Relaxed structures from a DFT study of interstitial Mo in MgAl2O4 (Fd-3m)

They can include metastable forms and reference structures, such as a clean host or a free molecule. Learned potentials proposed many of the starting structures, and made any amorphous part.

A periodic cell (Al24Mg12MoO48, charge -1, net moment 1 μB), relaxed in DD-RSH-CAM:
85
Lattice="-8.0847 -4.0424 4.0424 -4.0424 4.0424 8.0847 -4.0424 8.0847 -4.0424" pbc="T T T"
Al -4.047 6.035 -2.05
Al -6.054 8.023 -2.084
O -5.938 6.114 -1.984
O -4.136 6.127 -0.159
O -5.94 7.844 -0.243
Al -6.026 6.004 -0.083
Al -2.012 2.021 -0.023
O -9.984 3.995 -0.039
Al -8.084 4.068 0.02
O -6.164 4.115 0.049
O -7.902 5.93 0.041
O -3.917 1.913 0.087
Mg -6.428 9.33 0.78
Mg -7.074 1.002 1.028
Mg -11.232 5.003 0.987
Mo -8.759 8.698 1.398
O -6.036 5.836 1.806
O -3.913 0.113 1.862
O -2.099 1.882 1.873
Al -5.998 4.053 1.934
O -7.958 4.235 1.895
Al -7.894 6.19 1.949
Al -10.104 0.021 2.045
O -10.234 1.945 1.95
Al -4 2.029 1.999
O -8.219 -0.106 2.126
O -5.937 2.203 2.07
O -12.268 3.86 2.1
O -4.09 3.919 2.098
O -7.111 7.94 2.161
O -10.514 5.913 2.442
Al -10.456 7.659 2.445
Mg -9.167 3.157 2.979
Mg -5.201 7.123 2.985
Mg -5.039 -0.963 3.056
O -5.934 3.987 3.836
O -8.194 -1.872 3.906
O -10 -0.115 3.917
O -6.255 0.316 3.877
Al -6.248 2.163 3.905
O -4.011 2.193 3.869
O -8.203 6.212 3.883
Al -7.92 8.135 3.921
Al -8.089 0.051 3.99
Al -12.166 3.984 4.024
Al -4.016 4.069 4.019
O -8.097 1.99 4.092
O -10.289 4.115 4.243
Al -10.081 5.943 4.181
O -10.456 7.692 4.198
O -7.917 10.035 4.174
O -12.464 5.808 4.315
O -6.07 8.255 4.29
Mg -11.095 1.031 5.039
Mg -7.055 5.045 5.04
Mg -11.23 9.115 5.113
O -6.257 2.196 5.753
O -8.04 0.158 5.911
O -7.969 8.186 5.894
Al -8.096 2.086 6.015
O -12.051 4.115 6.007
O -3.922 4.196 5.953
O -10.28 5.878 6.014
Al -10.186 4.001 6.127
Al -12.167 6.08 6.139
Al -14.153 8.136 6.131
O -10 2.135 6.2
O -8.259 3.982 6.162
O -5.952 6.173 6.173
O -12.278 7.996 6.244
O -14.031 6.296 6.321
Mg -5.036 3 7.03
Mg -9.088 7.061 7.015
Mg -9.116 -0.998 7.058
O -8.185 2.164 7.932
O -9.995 3.918 8
O -12.227 6.211 8.038
Al -10.112 2.027 8.094
Al -8.083 4.059 8.06
O -10.193 0.14 8.22
O -12.026 1.926 8.182
O -6.161 4.15 8.158
Al -14.118 6.116 8.157
O -10.208 1.938 9.999
Al -12.134 2.046 10.08

A periodic cell (Al24Mg12MoO48, charge -3, net moment 1 μB), relaxed in DD-RSH-CAM:
85
Lattice="-8.0847 -4.0424 4.0424 -4.0424 4.0424 8.0847 -4.0424 8.0847 -4.0424" pbc="T T T"
Al -6.042 8.009 -2.081
Al -2.042 4.055 -2.006
Al -4.004 6.039 -2.041
O -5.894 6.086 -2.018
O -5.944 7.789 -0.254
O -4.107 6.121 -0.155
O -7.809 5.847 -0.068
Al -5.99 5.958 -0.116
Al -1.993 2.002 -0.018
O -9.935 4.013 -0.019
Al -8.036 4.051 0.014
O -6.098 4.069 0.037
O -3.891 1.902 0.101
Mg -6.47 9.271 0.828
Mg -11.248 4.973 0.968
Mg -7.059 0.995 1.083
O -6.01 5.832 1.761
Al -7.916 6.331 1.809
O -3.9 0.111 1.871
O -2.066 1.883 1.879
Al -5.986 4.067 1.921
O -7.923 4.226 1.868
O -10.181 1.945 1.997
Al -3.968 2.032 2.024
O -8.254 -0.123 2.108
O -5.908 2.23 2.06
O -12.266 3.854 2.13
O -4.055 3.923 2.102
O -7.03 7.931 2.163
Al -10.481 7.603 2.431
O -10.628 5.851 2.471
Mg -9.172 3.233 2.966
Mg -5.244 7.128 2.978
Mg -5.005 -0.934 3.202
O -6.34 0.393 3.763
O -5.919 4.019 3.808
Al -7.915 8.259 3.769
O -8.194 -1.881 3.896
O -10.012 -0.131 3.907
Al -6.296 2.197 3.887
O -3.976 2.199 3.877
O -8.244 6.207 3.906
Al -8.115 0.068 3.975
Al -12.185 3.975 4.037
Al -3.995 4.059 4.023
O -8.158 2.032 4.073
O -10.824 7.568 4.143
Al -10.065 5.942 4.169
O -10.307 4.116 4.271
O -6.07 8.283 4.297
O -7.815 10.159 4.252
O -12.589 5.718 4.372
Mg -11.067 1.028 5.046
Mg -7.072 5.033 5.027
Mg -11.223 9.1 5.102
Mo -4.814 0.656 5.43
O -6.345 2.33 5.693
O -8.084 0.175 5.859
O -7.961 8.209 5.914
Al -8.116 2.099 6.004
O -3.909 4.197 5.96
O -10.289 5.891 6.011
O -12.035 4.095 6.057
Al -12.181 6.069 6.137
O -10.006 2.146 6.219
Al -10.194 4.012 6.152
O -8.295 4.017 6.183
O -5.968 6.154 6.168
Al -14.137 8.138 6.151
O -12.268 7.97 6.253
O -14.025 6.303 6.36
Mg -5.007 2.871 7.01
Mg -9.043 7.031 6.998
Mg -9.012 -1.015 7.133
O -8.182 2.171 7.936
O -9.994 3.926 8.031
Al -10.099 2.035 8.122
Al -8.073 4.051 8.077
O -12.199 6.201 8.054
O -10.169 0.153 8.235
O -12.016 1.921 8.193
O -6.146 4.127 8.155
Al -14.081 6.139 8.196
O -10.199 1.95 10.026
Al -12.137 2.037 10.087

A periodic cell (Al24Mg12MoO48, charge -4, net moment 2 μB), relaxed in DD-RSH-CAM:
85
Lattice="-8.0847 -4.0424 4.0424 -4.0424 4.0424 8.0847 -4.0424 8.0847 -4.0424" pbc="T T T"
Al -6.05 8.017 -2.077
O -5.91 6.099 -2.034
Al -4 6.09 -2.026
O -5.996 7.772 -0.252
O -4.117 6.146 -0.152
Al -6.023 5.965 -0.093
Al -1.999 2.006 -0.019
O -9.913 4.038 -0.041
Al -7.999 4.029 -0.009
O -6.071 4.096 -0.022
O -7.87 5.849 0.022
O -3.893 1.902 0.095
Mg -6.544 9.227 0.868
Mg -7.07 1.036 1.094
Mg -11.144 5.091 1.054
O -7.764 4.06 1.821
O -5.959 5.818 1.753
O -3.911 0.109 1.886
O -2.092 1.878 1.87
Al -5.94 4.062 1.894
Al -8.122 6.246 1.863
Al -10.124 0.048 2.028
O -10.175 1.984 1.992
Al -3.963 2.024 2.036
O -5.85 2.222 2.049
O -8.265 -0.099 2.101
O -4.021 3.916 2.105
O -12.248 3.928 2.165
O -7.165 7.843 2.175
Al -10.621 7.43 2.25
O -9.731 5.413 2.424
Mg -9.216 3.388 2.903
Mg -5.287 7.107 2.995
Mg -5.04 -0.918 3.214
O -6.381 0.442 3.758
O -5.881 4.024 3.8
Al -7.922 8.257 3.84
O -8.228 -1.894 3.853
O -10.037 -0.113 3.887
Al -6.335 2.237 3.87
O -3.963 2.189 3.898
Al -8.155 0.102 3.972
O -8.185 2.125 4.043
Al -3.982 4.054 4.033
O -10.961 7.297 3.958
Al -12.23 3.973 4.079
O -8.13 6.261 4.08
Al -9.902 5.878 4.179
O -10.374 4.111 4.347
O -6.082 8.321 4.283
O -7.799 10.225 4.277
O -12.714 5.676 4.384
Mg -11.089 8.985 4.919
Mg -11.062 1.056 5.049
Mg -7.01 4.972 5.084
Mo -4.924 0.676 5.502
O -6.369 2.391 5.687
O -8.217 0.299 5.827
O -7.952 8.26 5.924
Al -8.15 2.139 5.99
O -3.917 4.197 5.956
O -10.283 5.914 6.01
O -12.081 4.124 6.104
Al -12.203 6.071 6.105
Al -14.129 8.152 6.146
O -10.05 2.188 6.248
Al -10.237 4.03 6.194
O -8.321 4.036 6.205
O -5.972 6.173 6.165
O -12.232 7.985 6.196
O -14.052 6.313 6.357
Mg -5.013 2.898 7.046
Mg -9.008 7.034 6.984
Mg -9.027 -1.033 7.12
O -8.188 2.171 7.942
O -12.194 6.201 8.009
Al -10.103 2.039 8.134
O -10.001 3.94 8.06
Al -8.082 4.051 8.096
O -10.169 0.164 8.239
O -12.027 1.931 8.202
O -6.162 4.131 8.159
Al -14.08 6.18 8.192
O -10.206 1.962 10.033
Al -12.143 2.042 10.085

A periodic cell (Al24Mg12MoO48, net moment 2 μB), relaxed in DD-RSH-CAM:
85
Lattice="-8.0847 -4.0424 4.0424 -4.0424 4.0424 8.0847 -4.0424 8.0847 -4.0424" pbc="T T T"
Al -4.056 6.042 -2.037
O -5.95 6.148 -1.946
O -5.922 7.905 -0.201
O -9.995 3.956 -0.076
Al -6.049 6.048 -0.053
O -4.15 6.157 -0.149
Al -1.999 2.019 -0.022
Al -8.09 4.064 0.013
O -6.181 4.162 0.047
O -3.907 1.909 0.091
O -7.955 5.971 0.105
Mg -6.568 9.362 0.763
Mg -7.075 1.011 1.023
Mg -11.197 4.992 0.982
O -6.078 5.89 1.835
O -3.908 0.119 1.867
O -10.253 1.941 1.921
O -2.104 1.885 1.87
Al -5.988 4.084 1.917
O -7.955 4.207 1.897
Al -2.011 -0.037 1.964
Al -4.011 2.048 1.978
O -5.941 2.239 2.033
Al -7.946 6.085 2.017
O -8.224 -0.103 2.114
Al -10.093 0.014 2.051
O -12.262 3.877 2.104
O -4.097 3.954 2.072
O -7.433 7.899 2.276
O -10.29 5.861 2.409
Al -10.521 7.59 2.414
Mg -5.053 -0.971 3.01
Mg -9.187 3.147 2.971
Mg -5.132 7.09 3.031
O -6.266 0.371 3.799
O -4.018 2.231 3.828
O -5.939 4.018 3.815
O -8.165 -1.864 3.919
O -9.987 -0.112 3.92
Al -6.289 2.219 3.854
O -8.187 6.147 3.936
Al -8.095 0.054 3.972
Al -12.145 4.009 4.038
Al -4.024 4.082 4.003
O -8.12 1.984 4.099
O -10.125 7.771 4.143
Al -7.97 8.049 4.077
O -7.991 9.948 4.15
O -12.248 5.899 4.248
Al -10.057 5.915 4.211
O -10.274 4.092 4.268
O -6.099 8.216 4.278
Mg -11.088 1.05 5.019
Mg -7.037 5.016 5.08
Mg -11.158 9.092 5.095
Mo -4.85 0.612 5.35
O -6.265 2.218 5.718
O -8.059 0.127 5.93
O -3.916 4.192 5.944
Al -8.099 2.092 6.024
O -12.062 4.142 5.996
O -10.262 5.889 6.03
O -7.957 8.171 5.952
Al -10.173 3.996 6.144
Al -12.147 6.074 6.128
Al -14.147 8.127 6.108
O -9.997 2.126 6.211
O -8.254 3.972 6.182
O -5.935 6.167 6.183
O -12.256 7.995 6.22
O -14.011 6.256 6.276
Mg -5.037 3.022 7.013
Mg -9.187 -0.992 7.052
Mg -9.093 7.061 7.065
O -8.162 2.136 7.94
O -9.99 3.912 8.013
O -12.239 6.205 8.019
Al -10.095 2.024 8.099
Al -8.073 4.049 8.069
Al -14.142 6.075 8.127
O -10.2 0.135 8.223
O -12.011 1.924 8.186
O -6.152 4.15 8.16
O -10.208 1.927 9.994
Al -12.124 2.041 10.087

A periodic cell (Al24Mg12MoO48, charge -4), relaxed in DD-RSH-CAM:
85
Lattice="-8.0847 -4.0424 4.0424 -4.0424 4.0424 8.0847 -4.0424 8.0847 -4.0424" pbc="T T T"
O -5.902 6.12 -2.065
Al -4.018 6.133 -2.122
Al -6.076 8.038 -2.052
Al -2.078 4.096 -2.003
O -4.044 6.168 -0.3
O -5.992 7.739 -0.249
O -9.825 4.063 -0.084
Al -5.959 5.945 -0.109
Al -2.035 2.055 0.013
Al -7.977 4.057 -0.037
O -6.112 4.083 -0.038
O -7.844 5.904 -0.009
O -3.918 1.927 0.113
Mg -11.227 4.885 0.885
Mg -6.513 9.103 0.911
Mg -7.026 0.978 1.247
O -5.458 5.728 1.63
Al -8.32 6.33 1.721
O -3.928 0.137 1.906
O -2.091 1.889 1.921
O -10.168 1.997 1.949
Al -5.942 4.098 1.944
O -7.82 4.317 1.876
Al -3.971 2.032 2.049
O -5.841 2.308 2.023
Mo -8.724 8.937 1.974
O -8.377 -0.15 2.057
O -3.906 3.83 2.213
O -12.298 4.011 2.174
O -10.072 5.747 2.226
O -7.045 7.474 2.227
Al -10.495 7.627 2.227
Mg -9.133 3.288 2.945
Mg -5.226 7.046 2.993
Mg -5.059 -0.825 3.246
O -6.493 0.433 3.385
O -5.865 4.035 3.813
O -11.128 7.315 3.839
O -8.225 -1.881 3.912
O -10.073 -0.084 3.908
Al -8.178 0.139 3.908
Al -6.111 2.108 3.941
O -4.116 2.116 3.992
Al -12.217 3.959 4.04
Al -7.881 7.878 3.955
O -8.146 2.091 4.095
Al -3.983 4.048 4.058
Al -10.037 5.922 4.119
O -10.351 4.144 4.243
O -8.254 6.076 4.178
O -7.783 10.558 4.241
O -6.112 8.297 4.282
O -12.717 5.643 4.396
Mg -11.003 8.98 4.846
Mg -11.232 1.089 5.094
Mg -7.023 4.883 5.113
O -6.333 2.431 5.735
O -8.106 0.177 5.761
O -7.96 8.245 5.897
Al -8.13 2.116 5.988
O -3.915 4.209 5.976
O -10.327 5.925 5.966
O -12.044 4.101 6.085
Al -12.198 6.05 6.131
Al -14.088 8.159 6.13
O -10.04 2.16 6.228
Al -10.22 4.027 6.167
O -8.342 4.014 6.228
O -6.003 6.126 6.2
O -12.202 7.965 6.169
O -14.056 6.278 6.354
Mg -9.044 7.012 6.971
Mg -5.113 3.11 7.114
Mg -9.021 -1.007 7.179
O -8.192 2.154 7.934
Al -10.103 2.04 8.143
O -10.012 3.941 8.064
Al -8.119 4.06 8.112
O -12.186 6.199 8.06
O -12.01 1.919 8.218
O -6.221 4.195 8.204
Al -14.098 6.165 8.17
O -10.173 0.146 8.275
O -10.205 1.964 10.039
Al -12.157 2.043 10.095

A periodic cell (Al24Mg12MoO48), relaxed in HSE06:
85
Lattice="-8.0847 -4.0424 4.0424 -4.0424 4.0424 8.0847 -4.0424 8.0847 -4.0424" pbc="T T T"
Al -6.063 8.037 -2.057
Al -4.05 6.041 -1.997
O -5.965 6.156 -1.923
O -5.97 7.942 -0.154
O -10.021 3.916 -0.081
O -4.171 6.161 -0.12
Al -1.987 2.008 0.001
Al -8.102 4.021 0.001
O -6.193 4.128 0.033
Al -6.093 6.049 -0.025
O -3.895 1.906 0.095
O -7.992 5.892 0.098
Mg -6.369 9.745 0.359
Mg -7.097 0.988 1.014
Mg -11.155 5.001 1.007
Mo -8.57 8.827 1.303
O -6.103 5.864 1.83
O -3.924 0.11 1.866
O -7.979 4.143 1.895
Al -6.024 4.065 1.908
O -10.241 1.916 1.964
O -2.124 1.899 1.99
Al -4.073 2.034 1.957
O -5.973 2.213 2.008
Al -8.044 6.007 2.032
O -8.212 -0.119 2.123
Al -10.1 0 2.075
O -12.249 3.911 2.141
O -4.116 3.939 2.068
O -10.082 6.004 2.286
Al -10.339 7.803 2.312
O -7.54 7.725 2.398
Mg -9.186 3.123 2.99
Mg -5.19 7.089 3.012
Mg -5.024 -0.941 3.102
O -4.182 2.229 3.827
O -5.973 4.038 3.8
O -6.238 0.359 3.856
Al -6.266 2.196 3.869
O -8.15 -1.871 3.964
O -9.973 -0.125 3.97
Al -8.065 0.065 3.969
Al -4.088 4.109 3.998
O -8.226 6.082 4.032
O -8.119 1.986 4.093
Al -12.168 3.997 4.054
O -10.083 7.824 4.108
Al -8.038 8.037 4.132
O -10.295 4.119 4.221
O -12.243 5.934 4.179
Al -10.07 5.95 4.175
O -7.98 9.963 4.231
O -6.112 8.197 4.297
Mg -11.112 1.04 5.022
Mg -7.029 4.996 5.11
Mg -11.162 9.09 5.117
O -6.255 2.267 5.712
O -7.95 0.185 5.898
O -3.936 4.196 5.944
Al -8.082 2.119 6.005
O -12.075 4.132 5.981
O -10.294 5.903 6.013
O -7.971 8.16 6.008
Al -10.178 4.004 6.128
Al -12.173 6.05 6.119
Al -14.173 8.103 6.116
O -9.999 2.108 6.197
O -8.269 3.981 6.193
O -14.067 6.191 6.219
O -5.931 6.158 6.206
O -12.278 7.956 6.19
Mg -9.066 -0.876 6.941
Mg -5.005 2.944 7.022
Mg -9.107 7.027 7.069
O -8.165 2.108 7.94
O -10 3.91 8.007
O -12.265 6.163 8.001
Al -10.1 2.019 8.098
Al -8.074 4.034 8.079
Al -14.171 6.036 8.125
O -10.228 0.026 8.197
O -12.012 1.933 8.169
O -6.131 4.146 8.183
O -10.186 1.914 9.995
Al -12.116 2.035 10.102

A periodic cell (Al24Mg12MoO48, charge -2), relaxed in HSE06:
85
Lattice="-8.0847 -4.0424 4.0424 -4.0424 4.0424 8.0847 -4.0424 8.0847 -4.0424" pbc="T T T"
Al -6.046 8.015 -2.089
Al -2.043 4.049 -2.008
Al -4.035 6.023 -2.047
O -5.923 6.098 -1.999
O -5.941 7.824 -0.253
O -4.123 6.117 -0.151
Al -6.017 5.986 -0.09
Al -2.003 2.005 -0.026
O -9.967 4.004 -0.016
Al -8.065 4.057 0.031
O -6.133 4.089 0.048
O -7.871 5.891 -0.009
O -3.907 1.909 0.091
Mg -6.422 9.334 0.776
Mg -11.245 4.996 0.977
Mg -7.065 0.996 1.064
Mo -8.777 8.714 1.374
O -6.034 5.845 1.799
O -3.91 0.103 1.87
O -2.07 1.882 1.874
Al -5.993 4.062 1.933
O -7.951 4.24 1.9
Al -7.938 6.27 1.896
O -10.215 1.934 1.974
Al -3.982 2.026 2.013
O -8.241 -0.113 2.108
O -5.919 2.211 2.063
O -12.257 3.852 2.111
O -4.07 3.926 2.098
O -7.049 7.975 2.119
Al -10.433 7.654 2.438
O -10.59 5.898 2.462
Mg -9.179 3.192 2.963
Mg -5.212 7.12 2.989
Mg -5.024 -0.937 3.147
O -6.31 0.351 3.818
O -5.922 4.005 3.83
Al -7.957 8.184 3.823
O -8.191 -1.877 3.902
O -10.018 -0.125 3.915
Al -6.273 2.173 3.9
O -3.961 2.193 3.876
O -8.21 6.207 3.888
Al -8.111 0.058 3.984
Al -12.166 3.98 4.03
Al -3.999 4.062 4.023
O -8.142 2.011 4.076
Al -10.066 5.945 4.183
O -10.584 7.658 4.195
O -7.891 10.082 4.205
O -10.289 4.109 4.254
O -12.508 5.781 4.339
O -6.085 8.254 4.28
Mg -11.082 1.029 5.042
Mg -7.065 5.035 5.028
Mg -11.243 9.12 5.124
O -6.31 2.252 5.722
O -8.063 0.171 5.89
O -7.982 8.18 5.891
Al -8.112 2.087 6.01
O -12.043 4.103 6.032
O -3.919 4.194 5.961
O -10.278 5.881 6.027
Al -10.188 4.003 6.144
Al -12.167 6.073 6.147
Al -14.144 8.141 6.145
O -10.01 2.133 6.208
O -8.274 4.004 6.166
O -5.966 6.156 6.161
O -14.033 6.303 6.342
O -12.269 7.982 6.256
Mg -5.023 2.918 7
Mg -9.069 7.047 7.009
Mg -9.055 -1.008 7.076
O -8.181 2.162 7.937
O -9.996 3.926 8.024
Al -10.102 2.032 8.112
Al -8.075 4.052 8.066
O -6.144 4.127 8.143
O -12.213 6.198 8.058
O -10.166 0.142 8.225
O -12.023 1.931 8.18
Al -14.112 6.117 8.176
O -10.192 1.954 10.025
Al -12.133 2.044 10.082

A periodic cell (Al24Mg12MoO48), relaxed in DD-RSH-CAM:
85
Lattice="-8.0847 -4.0424 4.0424 -4.0424 4.0424 8.0847 -4.0424 8.0847 -4.0424" pbc="T T T"
Al -6.062 8.04 -2.059
Al -4.047 6.047 -2.004
O -5.96 6.16 -1.921
O -5.958 7.937 -0.163
O -10.016 3.918 -0.086
O -4.173 6.163 -0.129
Al -1.989 2.009 -0.009
Al -8.1 4.028 -0.001
O -6.195 4.136 0.041
Al -6.088 6.049 -0.027
O -3.894 1.902 0.099
O -7.982 5.897 0.109
Mg -6.377 9.724 0.377
Mg -7.098 0.995 1.014
Mg -11.152 5.004 1.01
Mo -8.589 8.827 1.304
O -6.106 5.861 1.831
O -3.92 0.116 1.86
O -7.978 4.147 1.894
Al -6.017 4.063 1.912
O -10.244 1.916 1.953
O -2.13 1.895 1.983
Al -4.067 2.039 1.958
O -5.97 2.22 2.015
Al -8.023 5.99 2.044
O -8.217 -0.12 2.126
Al -10.093 0.003 2.07
O -12.253 3.905 2.137
O -4.118 3.938 2.069
O -10.085 6.014 2.295
Al -10.357 7.792 2.326
O -7.591 7.703 2.414
Mg -9.185 3.116 2.995
Mg -5.184 7.093 3.006
Mg -5.024 -0.938 3.095
O -6.245 0.361 3.849
O -4.178 2.233 3.821
O -5.966 4.028 3.798
Al -6.262 2.194 3.871
O -8.158 -1.869 3.959
O -9.97 -0.126 3.957
Al -8.063 0.065 3.968
Al -4.082 4.104 3.997
O -8.226 6.07 4.048
O -8.111 1.984 4.098
Al -12.169 4 4.051
O -10.09 7.814 4.103
Al -8.016 8.028 4.143
O -10.302 4.125 4.22
O -12.26 5.924 4.189
Al -10.056 5.947 4.177
O -7.971 9.956 4.226
O -6.114 8.2 4.293
Mg -11.11 1.04 5.02
Mg -7.026 4.987 5.115
Mg -11.16 9.09 5.114
O -6.261 2.268 5.71
O -7.954 0.178 5.903
O -3.928 4.2 5.941
Al -8.082 2.12 6.005
O -12.068 4.135 5.976
O -10.298 5.901 6.007
O -7.965 8.164 6
Al -10.179 4.007 6.125
Al -12.173 6.053 6.116
Al -14.17 8.105 6.113
O -9.997 2.117 6.2
O -8.272 3.973 6.198
O -14.054 6.201 6.22
O -5.926 6.161 6.206
O -12.279 7.96 6.197
Mg -9.077 -0.884 6.949
Mg -5.006 2.953 7.018
Mg -9.107 7.032 7.069
O -8.173 2.117 7.939
O -10.002 3.91 8
O -12.269 6.173 7.996
Al -10.103 2.027 8.097
Al -8.077 4.035 8.08
Al -14.167 6.044 8.124
O -10.231 0.034 8.201
O -12.008 1.923 8.177
O -6.138 4.153 8.188
O -10.194 1.911 9.988
Al -12.117 2.032 10.101

A periodic cell (Al24Mg12MoO48, charge -2), relaxed in DD-RSH-CAM:
85
Lattice="-8.0847 -4.0424 4.0424 -4.0424 4.0424 8.0847 -4.0424 8.0847 -4.0424" pbc="T T T"
Al -4.034 6.028 -2.052
Al -6.048 8.017 -2.088
Al -2.035 4.054 -2.009
O -5.923 6.104 -1.995
O -5.931 7.826 -0.256
O -4.126 6.126 -0.157
Al -6.015 5.99 -0.09
Al -2.005 2.006 -0.027
O -9.969 4.004 -0.025
Al -8.067 4.063 0.028
O -7.863 5.896 0.003
O -3.907 1.906 0.093
O -6.137 4.097 0.052
Mg -6.421 9.317 0.792
Mg -11.241 4.999 0.988
Mg -7.067 0.999 1.06
Mo -8.78 8.714 1.376
O -6.036 5.84 1.797
O -3.908 0.109 1.868
O -2.08 1.88 1.865
Al -5.994 4.06 1.934
O -7.949 4.238 1.893
Al -7.919 6.263 1.903
O -10.217 1.938 1.964
Al -3.983 2.029 2.013
O -8.242 -0.118 2.112
O -5.918 2.215 2.07
O -12.263 3.851 2.107
O -4.075 3.923 2.098
O -7.055 7.97 2.122
O -10.589 5.898 2.474
Al -10.436 7.644 2.452
Mg -9.176 3.183 2.968
Mg -5.214 7.131 2.977
Mg -5.029 -0.934 3.145
O -6.314 0.359 3.816
O -5.92 3.994 3.826
Al -7.938 8.176 3.833
O -8.197 -1.879 3.9
O -10.009 -0.126 3.912
Al -6.277 2.167 3.904
O -3.951 2.197 3.871
O -8.205 6.208 3.887
Al -8.105 0.056 3.984
Al -12.168 3.985 4.023
Al -3.999 4.06 4.021
O -8.141 2.004 4.083
Al -10.067 5.942 4.184
O -10.574 7.648 4.199
O -7.885 10.07 4.202
O -10.294 4.116 4.255
O -12.513 5.781 4.339
O -6.083 8.26 4.281
Mg -11.085 1.029 5.038
Mg -7.058 5.029 5.036
Mg -11.238 9.111 5.12
O -6.316 2.256 5.715
O -8.051 0.163 5.899
O -7.969 8.188 5.894
Al -8.109 2.087 6.012
O -12.042 4.109 6.023
O -3.915 4.194 5.957
O -10.282 5.876 6.019
Al -10.187 4.003 6.141
Al -12.168 6.079 6.142
Al -14.145 8.141 6.142
O -10.006 2.137 6.209
O -8.278 3.997 6.174
O -5.961 6.161 6.167
O -14.024 6.306 6.338
O -12.273 7.986 6.258
Mg -5.029 2.92 6.999
Mg -9.073 7.052 7.01
Mg -9.084 -1.008 7.074
O -8.188 2.165 7.939
O -9.998 3.921 8.017
O -12.217 6.206 8.048
Al -10.107 2.032 8.111
Al -8.079 4.052 8.069
O -6.153 4.132 8.149
O -10.174 0.15 8.226
O -12.022 1.923 8.186
Al -14.112 6.121 8.17
O -10.199 1.948 10.019
Al -12.134 2.04 10.083
